Relaxed structures: C10H6Se2

Biaxial strain was applied to C10H6Se2 in the (001) plane. Positive strain is tensile. The atoms and the rest of the lattice relaxed, so that the only stress is the imposed one.

C10H6Se2 (P-1), relaxed in HSE06+D3 (VASP):
{"group": "P-1", "cell": {"a": 5.752, "b": 7.91, "c": 10.0, "alpha": 100.84, "beta": 99.94, "gamma": 90.73}, "sites": [["C", "2i", 0.0955, 0.0076, 0.1369], ["C", "2i", 0.0998, 0.8548, 0.6579], ["C", "2i", 0.126, 0.9206, 0.899], ["C", "2i", 0.2213, 0.9288, 0.0384], ["C", "2i", 0.2291, 0.8453, 0.7819], ["C", "2i", 0.2584, 0.4798, 0.2206], ["C", "2i", 0.2801, 0.4045, 0.9657], ["C", "2i", 0.3682, 0.4828, 0.1025], ["C", "2i", 0.3807, 0.5665, 0.3417], ["C", "2i", 0.4116, 0.4227, 0.8655], ["H", "2i", 0.0897, 0.4129, 0.2129], ["H", "2i", 0.1127, 0.3313, 0.9403], ["H", "2i", 0.1446, 0.8085, 0.5573], ["H", "2i", 0.3303, 0.5798, 0.4421], ["H", "2i", 0.3898, 0.8739, 0.067], ["H", "2i", 0.398, 0.7857, 0.7928], ["Se", "2i", 0.1836, 0.0352, 0.33], ["Se", "2i", 0.334, 0.3309, 0.6752]]}

C10H6Se2 (P-1), -1% biaxial strain in the (001) plane, relaxed in HSE06+D3 (VASP):
{"group": "P-1", "cell": {"a": 5.687, "b": 7.858, "c": 10.052, "alpha": 101.81, "beta": 99.58, "gamma": 90.89}, "sites": [["C", "2i", 0.0952, 0.006, 0.136], ["C", "2i", 0.1031, 0.8569, 0.6575], ["C", "2i", 0.1275, 0.9208, 0.8981], ["C", "2i", 0.2225, 0.9273, 0.0364], ["C", "2i", 0.2321, 0.8458, 0.7803], ["C", "2i", 0.2556, 0.4762, 0.2193], ["C", "2i", 0.277, 0.4039, 0.9645], ["C", "2i", 0.3668, 0.481, 0.1018], ["C", "2i", 0.3798, 0.5621, 0.3411], ["C", "2i", 0.4099, 0.4239, 0.865], ["H", "2i", 0.0846, 0.4086, 0.2105], ["H", "2i", 0.1072, 0.3303, 0.9383], ["H", "2i", 0.149, 0.8111, 0.5568], ["H", "2i", 0.3284, 0.5738, 0.4412], ["H", "2i", 0.3917, 0.871, 0.0634], ["H", "2i", 0.402, 0.7851, 0.7898], ["Se", "2i", 0.1825, 0.0319, 0.328], ["Se", "2i", 0.3309, 0.3337, 0.6741]]}

C10H6Se2 (P-1), -1% biaxial strain in the (001) plane, relaxed in rVV10 (our DFT code):
{"group": "P-1", "cell": {"a": 5.582, "b": 7.66, "c": 9.998, "alpha": 101.88, "beta": 99.57, "gamma": 90.66}, "sites": [["C", "2i", 0.0987, 0.0046, 0.1372], ["C", "2i", 0.1083, 0.8569, 0.6518], ["C", "2i", 0.1313, 0.9202, 0.8957], ["C", "2i", 0.2296, 0.9255, 0.0358], ["C", "2i", 0.2397, 0.8452, 0.7766], ["C", "2i", 0.2488, 0.4755, 0.2218], ["C", "2i", 0.2701, 0.4028, 0.9639], ["C", "2i", 0.3632, 0.4809, 0.1035], ["C", "2i", 0.3754, 0.5618, 0.3463], ["C", "2i", 0.4064, 0.4229, 0.8632], ["H", "2i", 0.0727, 0.4072, 0.2121], ["H", "2i", 0.0951, 0.3285, 0.9373], ["H", "2i", 0.1566, 0.8115, 0.5499], ["H", "2i", 0.3225, 0.5727, 0.4473], ["H", "2i", 0.4042, 0.8679, 0.0622], ["H", "2i", 0.4152, 0.7839, 0.7863], ["Se", "2i", 0.1903, 0.0287, 0.3338], ["Se", "2i", 0.3228, 0.3306, 0.6674]]}

C10H6Se2 (P-1), -1% biaxial strain in the (001) plane, relaxed in r2SCAN+D3(BJ) (our DFT code):
{"group": "P-1", "cell": {"a": 5.607, "b": 7.636, "c": 9.982, "alpha": 101.48, "beta": 99.8, "gamma": 90.97}, "sites": [["C", "2i", 0.0989, 0.0063, 0.137], ["C", "2i", 0.1039, 0.8571, 0.6546], ["C", "2i", 0.1301, 0.9209, 0.8971], ["C", "2i", 0.2286, 0.9278, 0.0368], ["C", "2i", 0.2365, 0.8465, 0.7788], ["C", "2i", 0.2513, 0.476, 0.2204], ["C", "2i", 0.2703, 0.4044, 0.9637], ["C", "2i", 0.3641, 0.481, 0.1026], ["C", "2i", 0.3795, 0.5613, 0.3439], ["C", "2i", 0.4058, 0.4246, 0.8638], ["H", "2i", 0.076, 0.4088, 0.2112], ["H", "2i", 0.0959, 0.3315, 0.9371], ["H", "2i", 0.1504, 0.812, 0.5533], ["H", "2i", 0.3279, 0.5728, 0.4445], ["H", "2i", 0.402, 0.8719, 0.0638], ["H", "2i", 0.4104, 0.7864, 0.7885], ["Se", "2i", 0.1894, 0.0319, 0.3312], ["Se", "2i", 0.323, 0.3345, 0.6707]]}

C10H6Se2 (P-1), +1% biaxial strain in the (001) plane, relaxed in HSE06+D3 (VASP):
{"group": "P-1", "cell": {"a": 5.802, "b": 8.015, "c": 9.975, "alpha": 100.5, "beta": 100.49, "gamma": 90.89}, "sites": [["C", "2i", 0.0955, 0.0082, 0.1378], ["C", "2i", 0.0962, 0.8543, 0.658], ["C", "2i", 0.1239, 0.9207, 0.8997], ["C", "2i", 0.2194, 0.9296, 0.04], ["C", "2i", 0.225, 0.8454, 0.7831], ["C", "2i", 0.2601, 0.4804, 0.2201], ["C", "2i", 0.2821, 0.4044, 0.9651], ["C", "2i", 0.3692, 0.4831, 0.1022], ["C", "2i", 0.381, 0.5675, 0.3415], ["C", "2i", 0.4127, 0.4225, 0.8653], ["H", "2i", 0.0931, 0.4135, 0.2118], ["H", "2i", 0.1164, 0.3311, 0.9392], ["H", "2i", 0.1395, 0.8077, 0.5576], ["H", "2i", 0.331, 0.5812, 0.4419], ["H", "2i", 0.3864, 0.8753, 0.0698], ["H", "2i", 0.3922, 0.7863, 0.7952], ["Se", "2i", 0.1843, 0.0365, 0.3317], ["Se", "2i", 0.336, 0.3303, 0.6747]]}

C10H6Se2 (P-1), +1% biaxial strain in the (001) plane, relaxed in rVV10 (our DFT code):
{"group": "P-1", "cell": {"a": 5.695, "b": 7.813, "c": 9.924, "alpha": 100.77, "beta": 100.41, "gamma": 90.66}, "sites": [["C", "2i", 0.0985, 0.0065, 0.139], ["C", "2i", 0.1017, 0.8541, 0.6519], ["C", "2i", 0.1279, 0.9202, 0.8971], ["C", "2i", 0.2263, 0.9276, 0.0391], ["C", "2i", 0.2327, 0.8447, 0.7789], ["C", "2i", 0.2535, 0.479, 0.2225], ["C", "2i", 0.2756, 0.4026, 0.9643], ["C", "2i", 0.3657, 0.4825, 0.1038], ["C", "2i", 0.3764, 0.5669, 0.3469], ["C", "2i", 0.4096, 0.4213, 0.8634], ["H", "2i", 0.0817, 0.4106, 0.2132], ["H", "2i", 0.105, 0.3283, 0.9378], ["H", "2i", 0.1473, 0.8078, 0.5501], ["H", "2i", 0.325, 0.5792, 0.4484], ["H", "2i", 0.3984, 0.8719, 0.0681], ["H", "2i", 0.4053, 0.7847, 0.7909], ["Se", "2i", 0.1912, 0.033, 0.3375], ["Se", "2i", 0.3287, 0.3266, 0.6676]]}

C10H6Se2 (P-1), +1% biaxial strain in the (001) plane, relaxed in r2SCAN+D3(BJ) (our DFT code):
{"group": "P-1", "cell": {"a": 5.72, "b": 7.79, "c": 9.92, "alpha": 100.44, "beta": 100.58, "gamma": 90.97}, "sites": [["C", "2i", 0.0979, 0.8547, 0.655], ["C", "2i", 0.0984, 0.0079, 0.1385], ["C", "2i", 0.1268, 0.921, 0.8985], ["C", "2i", 0.225, 0.9297, 0.0398], ["C", "2i", 0.2298, 0.8462, 0.7812], ["C", "2i", 0.2563, 0.4793, 0.2211], ["C", "2i", 0.2758, 0.4043, 0.9642], ["C", "2i", 0.3668, 0.4826, 0.1029], ["C", "2i", 0.3811, 0.5661, 0.3443], ["C", "2i", 0.4087, 0.423, 0.864], ["H", "2i", 0.0853, 0.4122, 0.2122], ["H", "2i", 0.1056, 0.3313, 0.9377], ["H", "2i", 0.1421, 0.8087, 0.5539], ["H", "2i", 0.331, 0.579, 0.4452], ["H", "2i", 0.3959, 0.8756, 0.0694], ["H", "2i", 0.4008, 0.7873, 0.7931], ["Se", "2i", 0.1898, 0.0358, 0.3343], ["Se", "2i", 0.3282, 0.3308, 0.6711]]}

C10H6Se2 (P-1), +2% biaxial strain in the (001) plane, relaxed in HSE06+D3 (VASP):
{"group": "P-1", "cell": {"a": 5.86, "b": 8.096, "c": 9.868, "alpha": 98.21, "beta": 101.5, "gamma": 90.89}, "sites": [["C", "2i", 0.0895, 0.8494, 0.6599], ["C", "2i", 0.0979, 0.0113, 0.1399], ["C", "2i", 0.1216, 0.92, 0.9023], ["C", "2i", 0.2195, 0.9321, 0.0447], ["C", "2i", 0.2201, 0.8436, 0.7878], ["C", "2i", 0.2674, 0.489, 0.2242], ["C", "2i", 0.2843, 0.4059, 0.9691], ["C", "2i", 0.3727, 0.4874, 0.1045], ["C", "2i", 0.3891, 0.578, 0.3432], ["C", "2i", 0.4113, 0.4199, 0.8671], ["H", "2i", 0.1025, 0.4236, 0.219], ["H", "2i", 0.1203, 0.3337, 0.9464], ["H", "2i", 0.1309, 0.8017, 0.5602], ["H", "2i", 0.3422, 0.5948, 0.4445], ["H", "2i", 0.3867, 0.8799, 0.0782], ["H", "2i", 0.3869, 0.7858, 0.8035], ["Se", "2i", 0.1898, 0.0431, 0.3358], ["Se", "2i", 0.3316, 0.324, 0.6781]]}

C10H6Se2 (P-1), +2% biaxial strain in the (001) plane, relaxed in rVV10 (our DFT code):
{"group": "P-1", "cell": {"a": 5.751, "b": 7.891, "c": 9.886, "alpha": 99.93, "beta": 101.18, "gamma": 90.65}, "sites": [["C", "2i", 0.0965, 0.8527, 0.6525], ["C", "2i", 0.0992, 0.0073, 0.1401], ["C", "2i", 0.1257, 0.9202, 0.8983], ["C", "2i", 0.2249, 0.9286, 0.0414], ["C", "2i", 0.228, 0.8444, 0.7809], ["C", "2i", 0.2566, 0.4811, 0.2227], ["C", "2i", 0.2785, 0.4021, 0.9646], ["C", "2i", 0.3673, 0.4835, 0.1039], ["C", "2i", 0.3779, 0.5705, 0.3468], ["C", "2i", 0.4109, 0.42, 0.8637], ["H", "2i", 0.0872, 0.4124, 0.2135], ["H", "2i", 0.1101, 0.3274, 0.9382], ["H", "2i", 0.1401, 0.8057, 0.551], ["H", "2i", 0.3275, 0.5839, 0.4483], ["H", "2i", 0.396, 0.8738, 0.0723], ["H", "2i", 0.3992, 0.7848, 0.7947], ["Se", "2i", 0.1936, 0.035, 0.3398], ["Se", "2i", 0.331, 0.3234, 0.6682]]}

C10H6Se2 (P-1), +2% biaxial strain in the (001) plane, relaxed in r2SCAN+D3(BJ) (our DFT code):
{"group": "P-1", "cell": {"a": 5.778, "b": 7.878, "c": 9.747, "alpha": 96.1, "beta": 102.52, "gamma": 91.02}, "sites": [["C", "2i", 0.0876, 0.8475, 0.6592], ["C", "2i", 0.1033, 0.0129, 0.1421], ["C", "2i", 0.1243, 0.9203, 0.9035], ["C", "2i", 0.224, 0.8439, 0.7903], ["C", "2i", 0.2276, 0.9343, 0.0483], ["C", "2i", 0.265, 0.493, 0.2261], ["C", "2i", 0.2788, 0.4055, 0.9704], ["C", "2i", 0.371, 0.4894, 0.1057], ["C", "2i", 0.3904, 0.5839, 0.3452], ["C", "2i", 0.4074, 0.4178, 0.8674], ["H", "2i", 0.0967, 0.4274, 0.2217], ["H", "2i", 0.111, 0.3332, 0.9487], ["H", "2i", 0.1287, 0.7995, 0.5598], ["H", "2i", 0.3446, 0.6023, 0.4471], ["H", "2i", 0.3962, 0.7878, 0.8089], ["H", "2i", 0.4006, 0.8841, 0.0845], ["Se", "2i", 0.201, 0.0464, 0.3412], ["Se", "2i", 0.3233, 0.3185, 0.6776]]}

C10H6Se2 (P-1), +2% biaxial strain in the (001) plane, other dimensions held, relaxed in HSE06+D3 (VASP):
{"group": "P-1", "cell": {"a": 5.86, "b": 8.095, "c": 9.991, "alpha": 100.44, "beta": 100.44, "gamma": 90.88}, "sites": [["C", "2i", 0.0946, 0.8516, 0.6591], ["C", "2i", 0.0947, 0.0095, 0.1376], ["C", "2i", 0.1225, 0.9201, 0.9002], ["C", "2i", 0.2171, 0.9304, 0.0404], ["C", "2i", 0.2222, 0.844, 0.7841], ["C", "2i", 0.2635, 0.4833, 0.2208], ["C", "2i", 0.2847, 0.4049, 0.9664], ["C", "2i", 0.3709, 0.4846, 0.1027], ["C", "2i", 0.3834, 0.5708, 0.3414], ["C", "2i", 0.4136, 0.4215, 0.8662], ["H", "2i", 0.0986, 0.4168, 0.2135], ["H", "2i", 0.1209, 0.332, 0.9415], ["H", "2i", 0.137, 0.8041, 0.5589], ["H", "2i", 0.3346, 0.5853, 0.4418], ["H", "2i", 0.3825, 0.8768, 0.0706], ["H", "2i", 0.3875, 0.7851, 0.7966], ["Se", "2i", 0.1827, 0.0394, 0.3313], ["Se", "2i", 0.3374, 0.3279, 0.6764]]}

C10H6Se2 (P-1), +2% biaxial strain in the (001) plane, other dimensions held, relaxed in rVV10 (our DFT code):
{"group": "P-1", "cell": {"a": 5.752, "b": 7.891, "c": 9.952, "alpha": 100.79, "beta": 100.56, "gamma": 90.65}, "sites": [["C", "2i", 0.0975, 0.0066, 0.1388], ["C", "2i", 0.1005, 0.8543, 0.653], ["C", "2i", 0.1266, 0.9205, 0.8977], ["C", "2i", 0.2239, 0.9281, 0.0394], ["C", "2i", 0.2302, 0.8451, 0.7799], ["C", "2i", 0.256, 0.4794, 0.2218], ["C", "2i", 0.2782, 0.4027, 0.9642], ["C", "2i", 0.367, 0.4827, 0.1034], ["C", "2i", 0.3773, 0.5674, 0.3459], ["C", "2i", 0.4109, 0.4212, 0.8637], ["H", "2i", 0.0863, 0.411, 0.2123], ["H", "2i", 0.1096, 0.3285, 0.9376], ["H", "2i", 0.1454, 0.8079, 0.5516], ["H", "2i", 0.3265, 0.58, 0.447], ["H", "2i", 0.3942, 0.8727, 0.0688], ["H", "2i", 0.4009, 0.7854, 0.7923], ["Se", "2i", 0.1892, 0.0333, 0.337], ["Se", "2i", 0.3313, 0.3262, 0.6685]]}

C10H6Se2 (P-1), +2% biaxial strain in the (001) plane, other dimensions held, relaxed in r2SCAN+D3(BJ) (our DFT code):
{"group": "P-1", "cell": {"a": 5.777, "b": 7.868, "c": 9.923, "alpha": 99.84, "beta": 101.02, "gamma": 90.96}, "sites": [["C", "2i", 0.0956, 0.8538, 0.6567], ["C", "2i", 0.0982, 0.0089, 0.1389], ["C", "2i", 0.1254, 0.9211, 0.8998], ["C", "2i", 0.2234, 0.9308, 0.0415], ["C", "2i", 0.227, 0.8463, 0.7836], ["C", "2i", 0.2586, 0.4806, 0.2204], ["C", "2i", 0.2788, 0.4041, 0.9645], ["C", "2i", 0.368, 0.4832, 0.1026], ["C", "2i", 0.3814, 0.568, 0.3431], ["C", "2i", 0.4104, 0.4222, 0.8647], ["H", "2i", 0.0899, 0.4133, 0.2117], ["H", "2i", 0.1109, 0.331, 0.9382], ["H", "2i", 0.1388, 0.8074, 0.5562], ["H", "2i", 0.332, 0.5814, 0.4438], ["H", "2i", 0.3931, 0.8777, 0.0724], ["H", "2i", 0.3966, 0.7881, 0.7969], ["Se", "2i", 0.1895, 0.0377, 0.3348], ["Se", "2i", 0.3315, 0.329, 0.6726]]}
